Relaxed structures: BeCd2ZnTe4

Biaxial strain was applied to BeCd2ZnTe4 in the (0001) plane. Positive strain is tensile. The atoms and the rest of the lattice relaxed, so that the only stress is the imposed one.

BeCd2ZnTe4 (R3m), relaxed in HSE06 (our DFT code):
{"group": "R3m", "cell": {"a": 4.391, "c": 43.651}, "sites": [["Be", "3a", 0, 0, 0.7495], ["Cd", "3a", 0, 0, 0.0012], ["Cd", "3a", 0, 0, 0.4966], ["Te", "3a", 0, 0, 0.1896], ["Te", "3a", 0, 0, 0.432], ["Te", "3a", 0, 0, 0.6941], ["Te", "3a", 0, 0, 0.9368], ["Zn", "3a", 0, 0, 0.2502]]}

BeCd2ZnTe4 (R3m), relaxed in MS0 (VASP):
{"group": "R3m", "cell": {"a": 4.372, "c": 43.394}, "sites": [["Be", "3a", 0, 0, 0.2505], ["Cd", "3a", 0, 0, 0.5032], ["Cd", "3a", 0, 0, 0.999], ["Te", "3a", 0, 0, 0.0634], ["Te", "3a", 0, 0, 0.3063], ["Te", "3a", 0, 0, 0.5678], ["Te", "3a", 0, 0, 0.8102], ["Zn", "3a", 0, 0, 0.7497]]}

BeCd2ZnTe4 (R3m), relaxed in PBE0+SOC (our DFT code):
{"group": "R3m", "cell": {"a": 4.388, "c": 43.636}, "sites": [["Be", "3a", 0, 0, 0.7495], ["Cd", "3a", 0, 0, 0.0012], ["Cd", "3a", 0, 0, 0.4966], ["Te", "3a", 0, 0, 0.1896], ["Te", "3a", 0, 0, 0.432], ["Te", "3a", 0, 0, 0.694], ["Te", "3a", 0, 0, 0.9368], ["Zn", "3a", 0, 0, 0.2502]]}

BeCd2ZnTe4 (R3m), +1% biaxial strain in the (0001) plane, relaxed in HSE06 (our DFT code):
{"group": "R3m", "cell": {"a": 4.435, "c": 43.38}, "sites": [["Be", "3a", 0, 0, 0.7495], ["Cd", "3a", 0, 0, 0.0015], ["Cd", "3a", 0, 0, 0.497], ["Te", "3a", 0, 0, 0.1894], ["Te", "3a", 0, 0, 0.4319], ["Te", "3a", 0, 0, 0.6938], ["Te", "3a", 0, 0, 0.9366], ["Zn", "3a", 0, 0, 0.2504]]}

BeCd2ZnTe4 (R3m), +1% biaxial strain in the (0001) plane, relaxed in PBEsol (our DFT code):
{"group": "R3m", "cell": {"a": 4.388, "c": 42.911}, "sites": [["Be", "3a", 0, 0, 0.7499], ["Cd", "3a", 0, 0, 0.0012], ["Cd", "3a", 0, 0, 0.497], ["Te", "3a", 0, 0, 0.1895], ["Te", "3a", 0, 0, 0.4319], ["Te", "3a", 0, 0, 0.6937], ["Te", "3a", 0, 0, 0.9364], ["Zn", "3a", 0, 0, 0.2505]]}

BeCd2ZnTe4 (R3m), +1% biaxial strain in the (0001) plane, relaxed in r2SCAN (our DFT code):
{"group": "R3m", "cell": {"a": 4.432, "c": 43.361}, "sites": [["Be", "3a", 0, 0, 0.2505], ["Cd", "3a", 0, 0, 0.5029], ["Cd", "3a", 0, 0, 0.9988], ["Te", "3a", 0, 0, 0.0637], ["Te", "3a", 0, 0, 0.3064], ["Te", "3a", 0, 0, 0.5679], ["Te", "3a", 0, 0, 0.8103], ["Zn", "3a", 0, 0, 0.7496]]}

BeCd2ZnTe4 (R3m), +1% biaxial strain in the (0001) plane, relaxed in MS0 (VASP):
{"group": "R3m", "cell": {"a": 4.416, "c": 43.148}, "sites": [["Be", "3a", 0, 0, 0.2504], ["Cd", "3a", 0, 0, 0.5028], ["Cd", "3a", 0, 0, 0.9987], ["Te", "3a", 0, 0, 0.0636], ["Te", "3a", 0, 0, 0.3066], ["Te", "3a", 0, 0, 0.5678], ["Te", "3a", 0, 0, 0.8105], ["Zn", "3a", 0, 0, 0.7497]]}

BeCd2ZnTe4 (R3m), +2% biaxial strain in the (0001) plane, relaxed in HSE06 (our DFT code):
{"group": "R3m", "cell": {"a": 4.479, "c": 43.113}, "sites": [["Be", "3a", 0, 0, 0.7495], ["Cd", "3a", 0, 0, 0.0018], ["Cd", "3a", 0, 0, 0.4973], ["Te", "3a", 0, 0, 0.1891], ["Te", "3a", 0, 0, 0.4318], ["Te", "3a", 0, 0, 0.6934], ["Te", "3a", 0, 0, 0.9364], ["Zn", "3a", 0, 0, 0.2506]]}

BeCd2ZnTe4 (R3m), +2% biaxial strain in the (0001) plane, relaxed in PBEsol (our DFT code):
{"group": "R3m", "cell": {"a": 4.432, "c": 42.627}, "sites": [["Be", "3a", 0, 0, 0.7499], ["Cd", "3a", 0, 0, 0.0015], ["Cd", "3a", 0, 0, 0.4974], ["Te", "3a", 0, 0, 0.1893], ["Te", "3a", 0, 0, 0.4318], ["Te", "3a", 0, 0, 0.6933], ["Te", "3a", 0, 0, 0.9362], ["Zn", "3a", 0, 0, 0.2507]]}

BeCd2ZnTe4 (R3m), +2% biaxial strain in the (0001) plane, relaxed in r2SCAN (our DFT code):
{"group": "R3m", "cell": {"a": 4.476, "c": 43.088}, "sites": [["Be", "3a", 0, 0, 0.7495], ["Cd", "3a", 0, 0, 0.0015], ["Cd", "3a", 0, 0, 0.4975], ["Te", "3a", 0, 0, 0.1894], ["Te", "3a", 0, 0, 0.432], ["Te", "3a", 0, 0, 0.6933], ["Te", "3a", 0, 0, 0.9362], ["Zn", "3a", 0, 0, 0.2506]]}

BeCd2ZnTe4 (R3m), +2% biaxial strain in the (0001) plane, relaxed in MS0 (VASP):
{"group": "R3m", "cell": {"a": 4.459, "c": 42.901}, "sites": [["Be", "3a", 0, 0, 0.2504], ["Cd", "3a", 0, 0, 0.5024], ["Cd", "3a", 0, 0, 0.9984], ["Te", "3a", 0, 0, 0.0637], ["Te", "3a", 0, 0, 0.3068], ["Te", "3a", 0, 0, 0.5679], ["Te", "3a", 0, 0, 0.8108], ["Zn", "3a", 0, 0, 0.7495]]}

BeCd2ZnTe4 (R3m), +3% biaxial strain in the (0001) plane, relaxed in HSE06 (our DFT code):
{"group": "R3m", "cell": {"a": 4.523, "c": 42.853}, "sites": [["Be", "3a", 0, 0, 0.7495], ["Cd", "3a", 0, 0, 0.0021], ["Cd", "3a", 0, 0, 0.4977], ["Te", "3a", 0, 0, 0.1889], ["Te", "3a", 0, 0, 0.4317], ["Te", "3a", 0, 0, 0.6931], ["Te", "3a", 0, 0, 0.9363], ["Zn", "3a", 0, 0, 0.2507]]}

BeCd2ZnTe4 (R3m), +3% biaxial strain in the (0001) plane, relaxed in PBEsol (our DFT code):
{"group": "R3m", "cell": {"a": 4.475, "c": 42.349}, "sites": [["Be", "3a", 0, 0, 0.7499], ["Cd", "3a", 0, 0, 0.0019], ["Cd", "3a", 0, 0, 0.4977], ["Te", "3a", 0, 0, 0.189], ["Te", "3a", 0, 0, 0.4316], ["Te", "3a", 0, 0, 0.693], ["Te", "3a", 0, 0, 0.936], ["Zn", "3a", 0, 0, 0.2509]]}

BeCd2ZnTe4 (R3m), +3% biaxial strain in the (0001) plane, relaxed in r2SCAN (our DFT code):
{"group": "R3m", "cell": {"a": 4.519, "c": 42.821}, "sites": [["Be", "3a", 0, 0, 0.2505], ["Cd", "3a", 0, 0, 0.5021], ["Cd", "3a", 0, 0, 0.9982], ["Te", "3a", 0, 0, 0.064], ["Te", "3a", 0, 0, 0.3071], ["Te", "3a", 0, 0, 0.5681], ["Te", "3a", 0, 0, 0.8108], ["Zn", "3a", 0, 0, 0.7493]]}

BeCd2ZnTe4 (R3m), +3% biaxial strain in the (0001) plane, relaxed in MS0 (VASP):
{"group": "R3m", "cell": {"a": 4.503, "c": 42.664}, "sites": [["Be", "3a", 0, 0, 0.7496], ["Cd", "3a", 0, 0, 0.0019], ["Cd", "3a", 0, 0, 0.498], ["Te", "3a", 0, 0, 0.189], ["Te", "3a", 0, 0, 0.432], ["Te", "3a", 0, 0, 0.6929], ["Te", "3a", 0, 0, 0.9361], ["Zn", "3a", 0, 0, 0.2505]]}

BeCd2ZnTe4 (R3m), +3% biaxial strain in the (0001) plane, relaxed in PBE0+SOC (our DFT code):
{"group": "R3m", "cell": {"a": 4.519, "c": 42.83}, "sites": [["Be", "3a", 0, 0, 0.7495], ["Cd", "3a", 0, 0, 0.0021], ["Cd", "3a", 0, 0, 0.4977], ["Te", "3a", 0, 0, 0.1889], ["Te", "3a", 0, 0, 0.4317], ["Te", "3a", 0, 0, 0.6931], ["Te", "3a", 0, 0, 0.9363], ["Zn", "3a", 0, 0, 0.2507]]}

BeCd2ZnTe4 (R3m), +3% biaxial strain in the (0001) plane, other dimensions held, relaxed in HSE06 (our DFT code):
{"group": "R3m", "cell": {"a": 4.523, "c": 43.652}, "sites": [["Be", "3a", 0, 0, 0.7492], ["Cd", "3a", 0, 0, 0.0019], ["Cd", "3a", 0, 0, 0.4974], ["Te", "3a", 0, 0, 0.1891], ["Te", "3a", 0, 0, 0.432], ["Te", "3a", 0, 0, 0.6934], ["Te", "3a", 0, 0, 0.9366], ["Zn", "3a", 0, 0, 0.2504]]}

BeCd2ZnTe4 (R3m), +3% biaxial strain in the (0001) plane, other dimensions held, relaxed in PBEsol (our DFT code):
{"group": "R3m", "cell": {"a": 4.475, "c": 43.199}, "sites": [["Be", "3a", 0, 0, 0.7496], ["Cd", "3a", 0, 0, 0.0016], ["Cd", "3a", 0, 0, 0.4975], ["Te", "3a", 0, 0, 0.1893], ["Te", "3a", 0, 0, 0.432], ["Te", "3a", 0, 0, 0.6933], ["Te", "3a", 0, 0, 0.9363], ["Zn", "3a", 0, 0, 0.2505]]}

BeCd2ZnTe4 (R3m), +3% biaxial strain in the (0001) plane, other dimensions held, relaxed in r2SCAN (our DFT code):
{"group": "R3m", "cell": {"a": 4.519, "c": 43.641}, "sites": [["Be", "3a", 0, 0, 0.2508], ["Cd", "3a", 0, 0, 0.5024], ["Cd", "3a", 0, 0, 0.9984], ["Te", "3a", 0, 0, 0.0637], ["Te", "3a", 0, 0, 0.3068], ["Te", "3a", 0, 0, 0.5678], ["Te", "3a", 0, 0, 0.8106], ["Zn", "3a", 0, 0, 0.7496]]}

BeCd2ZnTe4 (R3m), +3% biaxial strain in the (0001) plane, other dimensions held, relaxed in MS0 (VASP):
{"group": "R3m", "cell": {"a": 4.503, "c": 43.393}, "sites": [["Be", "3a", 0, 0, 0.7492], ["Cd", "3a", 0, 0, 0.0017], ["Cd", "3a", 0, 0, 0.4977], ["Te", "3a", 0, 0, 0.1893], ["Te", "3a", 0, 0, 0.4322], ["Te", "3a", 0, 0, 0.6931], ["Te", "3a", 0, 0, 0.9364], ["Zn", "3a", 0, 0, 0.2504]]}
